Relaxed structures: PbF2

Films of PbF2 with (111) faces were cut to different thicknesses. Each has the bulk's composition, and bare surfaces. The in-plane lattice was held at the bulk's, and all atoms relaxed.

The (111) surface of PbF2 (Fm-3m), 6.9 Å film, relaxed in PBE (VASP):
6
Lattice="4.2389 0 0 -2.1195 3.671 0 0 0 18.1906" pbc="T T F"
F 0 0 6.731
Pb 0 2.447 7.406
F 2.119 1.224 8.38
F 0 2.447 9.81
Pb 2.119 1.224 10.784
F 0 0 11.459

The (111) surface of PbF2 (Fm-3m), 13.8 Å film, relaxed in PBE (VASP):
12
Lattice="4.2389 0 0 -2.1195 3.671 0 0 0 25.1113" pbc="T T F"
F 0 0 6.686
Pb 0 2.447 7.388
F 2.119 1.224 8.316
F 0 2.447 9.862
Pb 2.119 1.224 10.799
F 0 0 11.629
F 2.119 1.224 13.483
Pb 0 0 14.312
F 0 2.447 15.25
F 0 0 16.795
Pb 0 2.447 17.724
F 2.119 1.224 18.425
